Relaxed structures: In4Al2N5P

In In4Al2N5P, one N atom in 15 (site 5 of 5) was replaced by C or O. All runs used one cell of 36 atoms, in which the atoms and the lattice relaxed.

In4Al2N5P (P3m1), relaxed in r2SCAN (our DFT code):
{"group": "P3m1", "cell": {"a": 3.517, "c": 17.202}, "sites": [["Al", "1b", "1/3", "2/3", 0.1699], ["Al", "1b", "1/3", "2/3", 0.8621], ["In", "1b", "1/3", "2/3", 0.4873], ["In", "1c", "2/3", "1/3", 0.0138], ["In", "1c", "2/3", "1/3", 0.3197], ["In", "1c", "2/3", "1/3", 0.6559], ["N", "1b", "1/3", "2/3", 0.2779], ["N", "1b", "1/3", "2/3", 0.6129], ["N", "1b", "1/3", "2/3", 0.971], ["N", "1c", "2/3", "1/3", 0.1406], ["N", "1c", "2/3", "1/3", 0.4453], ["P", "1c", "2/3", "1/3", 0.8036]]}

In4Al2N5P (P3m1), relaxed in PBEsol (our DFT code):
{"group": "P3m1", "cell": {"a": 3.508, "c": 17.187}, "sites": [["Al", "1b", "1/3", "2/3", 0.1696], ["Al", "1b", "1/3", "2/3", 0.8622], ["In", "1b", "1/3", "2/3", 0.4873], ["In", "1c", "2/3", "1/3", 0.0141], ["In", "1c", "2/3", "1/3", 0.32], ["In", "1c", "2/3", "1/3", 0.6556], ["N", "1b", "1/3", "2/3", 0.2782], ["N", "1b", "1/3", "2/3", 0.6128], ["N", "1b", "1/3", "2/3", 0.9714], ["N", "1c", "2/3", "1/3", 0.1407], ["N", "1c", "2/3", "1/3", 0.4454], ["P", "1c", "2/3", "1/3", 0.8028]]}

In4Al2N5P (P3m1), relaxed in GAM (VASP):
{"group": "P3m1", "cell": {"a": 3.571, "c": 17.415}, "sites": [["Al", "1b", "1/3", "2/3", 0.14], ["Al", "1b", "1/3", "2/3", 0.8299], ["In", "1b", "1/3", "2/3", 0.5114], ["In", "1c", "2/3", "1/3", 0.3419], ["In", "1c", "2/3", "1/3", 0.6803], ["In", "1c", "2/3", "1/3", 0.9878], ["N", "1b", "1/3", "2/3", 0.0317], ["N", "1b", "1/3", "2/3", 0.3851], ["N", "1b", "1/3", "2/3", 0.7227], ["N", "1c", "2/3", "1/3", 0.554], ["N", "1c", "2/3", "1/3", 0.8602], ["P", "1c", "2/3", "1/3", 0.1952]]}

In4Al2N5P (P3m1), relaxed in r2SCAN+D3(BJ)-ATM (our DFT code):
{"group": "P3m1", "cell": {"a": 3.508, "c": 17.164}, "sites": [["Al", "1b", "1/3", "2/3", 0.1698], ["Al", "1b", "1/3", "2/3", 0.8621], ["In", "1b", "1/3", "2/3", 0.4873], ["In", "1c", "2/3", "1/3", 0.0139], ["In", "1c", "2/3", "1/3", 0.3197], ["In", "1c", "2/3", "1/3", 0.656], ["N", "1b", "1/3", "2/3", 0.2779], ["N", "1b", "1/3", "2/3", 0.613], ["N", "1b", "1/3", "2/3", 0.971], ["N", "1c", "2/3", "1/3", 0.1407], ["N", "1c", "2/3", "1/3", 0.4453], ["P", "1c", "2/3", "1/3", 0.8035]]}

C substituting for N (site 5 of 5) in In4Al2N5P (P3m1), 1 in 15, relaxed in r2SCAN (our DFT code):
{"group": "P31m", "cell": {"a": 6.071, "c": 17.355}, "sites": [["Al", "1a", 0, 0, 0.1701], ["Al", "1a", 0, 0, 0.8636], ["Al", "2b", "1/3", "2/3", 0.1717], ["Al", "2b", "1/3", "2/3", 0.8665], ["C", "1a", 0, 0, 0.973], ["In", "1a", 0, 0, 0.4857], ["In", "2b", "1/3", "2/3", 0.4848], ["In", "3c", 0, 0.6656, 0.6524], ["In", "3c", 0, 0.6673, 0.319], ["In", "3c", 0, 0.6692, 0.0168], ["N", "1a", 0, 0, 0.2779], ["N", "1a", 0, 0, 0.6113], ["N", "2b", "1/3", "2/3", 0.2795], ["N", "2b", "1/3", "2/3", 0.6102], ["N", "2b", "1/3", "2/3", 0.9719], ["N", "3c", 0, 0.662, 0.1437], ["N", "3c", 0, 0.6673, 0.4444], ["P", "3c", 0, 0.6636, 0.8]]}

C substituting for N (site 5 of 5) in In4Al2N5P (P3m1), 1 in 15, relaxed in PBEsol (our DFT code):
{"group": "P31m", "cell": {"a": 6.051, "c": 17.362}, "sites": [["Al", "1a", 0, 0, 0.1698], ["Al", "1a", 0, 0, 0.8639], ["Al", "2b", "1/3", "2/3", 0.1714], ["Al", "2b", "1/3", "2/3", 0.8671], ["C", "1a", 0, 0, 0.9735], ["In", "1a", 0, 0, 0.4858], ["In", "2b", "1/3", "2/3", 0.4848], ["In", "3c", 0, 0.6656, 0.652], ["In", "3c", 0, 0.6674, 0.3193], ["In", "3c", 0, 0.6694, 0.0172], ["N", "1a", 0, 0, 0.278], ["N", "1a", 0, 0, 0.611], ["N", "2b", "1/3", "2/3", 0.2796], ["N", "2b", "1/3", "2/3", 0.6099], ["N", "2b", "1/3", "2/3", 0.9727], ["N", "3c", 0, 0.6623, 0.1436], ["N", "3c", 0, 0.6674, 0.4444], ["P", "3c", 0, 0.6633, 0.7991]]}

C substituting for N (site 5 of 5) in In4Al2N5P (P3m1), 1 in 15, relaxed in GAM (VASP):
{"group": "P31m", "cell": {"a": 6.167, "c": 17.54}, "sites": [["Al", "1a", 0, 0, 0.1707], ["Al", "1a", 0, 0, 0.8611], ["Al", "2b", "1/3", "2/3", 0.1712], ["Al", "2b", "1/3", "2/3", 0.8647], ["C", "1a", 0, 0, 0.9703], ["In", "1a", 0, 0, 0.4867], ["In", "2b", "1/3", "2/3", 0.486], ["In", "3c", 0, 0.6657, 0.6553], ["In", "3c", 0, 0.6668, 0.3185], ["In", "3c", 0, 0.6716, 0.0149], ["N", "1a", 0, 0, 0.2775], ["N", "1a", 0, 0, 0.6133], ["N", "2b", "1/3", "2/3", 0.2783], ["N", "2b", "1/3", "2/3", 0.6123], ["N", "2b", "1/3", "2/3", 0.97], ["N", "3c", 0, 0.6622, 0.1426], ["N", "3c", 0, 0.6671, 0.4448], ["P", "3c", 0, 0.6632, 0.8024]]}

C substituting for N (site 5 of 5) in In4Al2N5P (P3m1), 1 in 15, relaxed in r2SCAN+D3(BJ)-ATM (our DFT code):
{"group": "P31m", "cell": {"a": 6.054, "c": 17.315}, "sites": [["Al", "1a", 0, 0, 0.1364], ["Al", "1a", 0, 0, 0.83], ["Al", "2b", "1/3", "2/3", 0.1335], ["Al", "2b", "1/3", "2/3", 0.8284], ["C", "1a", 0, 0, 0.027], ["In", "1a", 0, 0, 0.5142], ["In", "2b", "1/3", "2/3", 0.5151], ["In", "3c", 0, 0.3309, 0.9832], ["In", "3c", 0, 0.3326, 0.681], ["In", "3c", 0, 0.3344, 0.3474], ["N", "1a", 0, 0, 0.3887], ["N", "1a", 0, 0, 0.7222], ["N", "2b", "1/3", "2/3", 0.0281], ["N", "2b", "1/3", "2/3", 0.3898], ["N", "2b", "1/3", "2/3", 0.7206], ["N", "3c", 0, 0.3326, 0.5556], ["N", "3c", 0, 0.338, 0.8563], ["P", "3c", 0, 0.3364, 0.2001]]}

C substituting for N (site 5 of 5) in In4Al2N5P (P3m1), 1 in 15, relaxed in HSE06 (our DFT code):
{"group": "P31m", "cell": {"a": 6.057, "c": 17.31}, "sites": [["Al", "1a", 0, 0, 0.1701], ["Al", "1a", 0, 0, 0.8643], ["Al", "2b", "1/3", "2/3", 0.1718], ["Al", "2b", "1/3", "2/3", 0.8671], ["C", "1a", 0, 0, 0.9738], ["In", "1a", 0, 0, 0.4853], ["In", "2b", "1/3", "2/3", 0.4844], ["In", "3c", 0, 0.6656, 0.6518], ["In", "3c", 0, 0.6674, 0.3188], ["In", "3c", 0, 0.6692, 0.0169], ["N", "1a", 0, 0, 0.2783], ["N", "1a", 0, 0, 0.611], ["N", "2b", "1/3", "2/3", 0.2799], ["N", "2b", "1/3", "2/3", 0.6099], ["N", "2b", "1/3", "2/3", 0.9726], ["N", "3c", 0, 0.662, 0.1436], ["N", "3c", 0, 0.6673, 0.4444], ["P", "3c", 0, 0.6636, 0.7996]]}

O substituting for N (site 5 of 5) in In4Al2N5P (P3m1), 1 in 15, relaxed in r2SCAN (our DFT code):
{"group": "P31m", "cell": {"a": 6.111, "c": 17.231}, "sites": [["Al", "1a", 0, 0, 0.1708], ["Al", "1a", 0, 0, 0.859], ["Al", "2b", "1/3", "2/3", 0.1709], ["Al", "2b", "1/3", "2/3", 0.861], ["In", "1a", 0, 0, 0.4875], ["In", "2b", "1/3", "2/3", 0.4876], ["In", "3c", 0, 0.6587, 0.0145], ["In", "3c", 0, 0.6668, 0.3207], ["In", "3c", 0, 0.6669, 0.6553], ["N", "1a", 0, 0, 0.2782], ["N", "1a", 0, 0, 0.6132], ["N", "2b", "1/3", "2/3", 0.2781], ["N", "2b", "1/3", "2/3", 0.6133], ["N", "2b", "1/3", "2/3", 0.9705], ["N", "3c", 0, 0.6666, 0.4458], ["N", "3c", 0, 0.6687, 0.1403], ["O", "1a", 0, 0, 0.9665], ["P", "3c", 0, 0.6657, 0.8041]]}

O substituting for N (site 5 of 5) in In4Al2N5P (P3m1), 1 in 15, relaxed in PBEsol (our DFT code):
{"group": "P31m", "cell": {"a": 6.095, "c": 17.214}, "sites": [["Al", "1a", 0, 0, 0.1705], ["Al", "1a", 0, 0, 0.8591], ["Al", "2b", "1/3", "2/3", 0.1706], ["Al", "2b", "1/3", "2/3", 0.861], ["In", "1a", 0, 0, 0.4875], ["In", "2b", "1/3", "2/3", 0.4876], ["In", "3c", 0, 0.6586, 0.0148], ["In", "3c", 0, 0.6668, 0.3209], ["In", "3c", 0, 0.6669, 0.6551], ["N", "1a", 0, 0, 0.2785], ["N", "1a", 0, 0, 0.613], ["N", "2b", "1/3", "2/3", 0.2784], ["N", "2b", "1/3", "2/3", 0.6132], ["N", "2b", "1/3", "2/3", 0.9708], ["N", "3c", 0, 0.6666, 0.4458], ["N", "3c", 0, 0.6687, 0.1404], ["O", "1a", 0, 0, 0.9672], ["P", "3c", 0, 0.6657, 0.8032]]}

O substituting for N (site 5 of 5) in In4Al2N5P (P3m1), 1 in 15, relaxed in GAM (VASP):
{"group": "P31m", "cell": {"a": 6.209, "c": 17.452}, "sites": [["Al", "1a", 0, 0, 0.1708], ["Al", "1a", 0, 0, 0.8573], ["Al", "2b", "1/3", "2/3", 0.1711], ["Al", "2b", "1/3", "2/3", 0.8591], ["In", "1a", 0, 0, 0.4886], ["In", "2b", "1/3", "2/3", 0.4887], ["In", "3c", 0, 0.6565, 0.0133], ["In", "3c", 0, 0.6669, 0.6574], ["In", "3c", 0, 0.6669, 0.3205], ["N", "1a", 0, 0, 0.2773], ["N", "1a", 0, 0, 0.6151], ["N", "2b", "1/3", "2/3", 0.2773], ["N", "2b", "1/3", "2/3", 0.6152], ["N", "2b", "1/3", "2/3", 0.968], ["N", "3c", 0, 0.6666, 0.4463], ["N", "3c", 0, 0.669, 0.1394], ["O", "1a", 0, 0, 0.9643], ["P", "3c", 0, 0.6661, 0.8057]]}

O substituting for N (site 5 of 5) in In4Al2N5P (P3m1), 1 in 15, relaxed in r2SCAN+D3(BJ)-ATM (our DFT code):
{"group": "P31m", "cell": {"a": 6.094, "c": 17.193}, "sites": [["Al", "1a", 0, 0, 0.1707], ["Al", "1a", 0, 0, 0.8589], ["Al", "2b", "1/3", "2/3", 0.1708], ["Al", "2b", "1/3", "2/3", 0.8611], ["In", "1a", 0, 0, 0.4876], ["In", "2b", "1/3", "2/3", 0.4877], ["In", "3c", 0, 0.6591, 0.0145], ["In", "3c", 0, 0.6668, 0.3207], ["In", "3c", 0, 0.6668, 0.6554], ["N", "1a", 0, 0, 0.2782], ["N", "1a", 0, 0, 0.6132], ["N", "2b", "1/3", "2/3", 0.278], ["N", "2b", "1/3", "2/3", 0.6134], ["N", "2b", "1/3", "2/3", 0.9705], ["N", "3c", 0, 0.6666, 0.4458], ["N", "3c", 0, 0.6687, 0.1403], ["O", "1a", 0, 0, 0.9664], ["P", "3c", 0, 0.6657, 0.804]]}

O substituting for N (site 5 of 5) in In4Al2N5P (P3m1), 1 in 15, relaxed in HSE06 (our DFT code):
{"group": "P31m", "cell": {"a": 6.101, "c": 17.175}, "sites": [["Al", "1a", 0, 0, 0.1406], ["Al", "1a", 0, 0, 0.8292], ["Al", "2b", "1/3", "2/3", 0.1385], ["Al", "2b", "1/3", "2/3", 0.8291], ["In", "1a", 0, 0, 0.5128], ["In", "2b", "1/3", "2/3", 0.5127], ["In", "3c", 0, 0.3332, 0.3451], ["In", "3c", 0, 0.3332, 0.6795], ["In", "3c", 0, 0.3416, 0.9855], ["N", "1a", 0, 0, 0.387], ["N", "1a", 0, 0, 0.7214], ["N", "2b", "1/3", "2/3", 0.0288], ["N", "2b", "1/3", "2/3", 0.3869], ["N", "2b", "1/3", "2/3", 0.7215], ["N", "3c", 0, 0.3314, 0.8599], ["N", "3c", 0, 0.3334, 0.5544], ["O", "1a", 0, 0, 0.0327], ["P", "3c", 0, 0.3343, 0.1961]]}
